Relaxed structures: FeNiB2

Biaxial strain was applied to FeNiB2 in the (001) plane. Positive strain is tensile. The atoms and the rest of the lattice relaxed, so that the only stress is the imposed one.

FeNiB2 (I-4m2), -1.2% biaxial strain in the (001) plane, spin-polarized, relaxed in PBE:
{"group": "I-4m2", "cell": {"a": 2.919, "c": 14.867}, "sites": [["B", "4e", 0, 0, 0.3416], ["B", "4f", 0, 0.5, 0.0878], ["Fe", "4f", 0, 0.5, 0.5557], ["Ni", "4e", 0, 0, 0.1987]]}

FeNiB2 (I-4m2), -2.4% biaxial strain in the (001) plane, spin-polarized, relaxed in PBE:
{"group": "I-4m2", "cell": {"a": 2.883, "c": 15.054}, "sites": [["B", "4e", 0, 0, 0.3414], ["B", "4f", 0, 0.5, 0.0883], ["Fe", "4f", 0, 0.5, 0.5554], ["Ni", "4e", 0, 0, 0.1988]]}

FeNiB2 (I-4m2), -3.6% biaxial strain in the (001) plane, spin-polarized, relaxed in PBE:
{"group": "I-4m2", "cell": {"a": 2.848, "c": 15.255}, "sites": [["B", "4e", 0, 0, 0.1586], ["B", "4f", 0, 0.5, 0.5887], ["Fe", "4f", 0, 0.5, 0.0551], ["Ni", "4e", 0, 0, 0.301]]}

FeNiB2 (I-4m2), -3.6% biaxial strain in the (001) plane, other dimensions held, spin-polarized, relaxed in PBE:
{"group": "I-4m2", "cell": {"a": 2.848, "c": 14.712}, "sites": [["B", "4e", 0, 0, 0.1588], ["B", "4f", 0, 0.5, 0.5872], ["Fe", "4f", 0, 0.5, 0.0556], ["Ni", "4e", 0, 0, 0.3009]]}
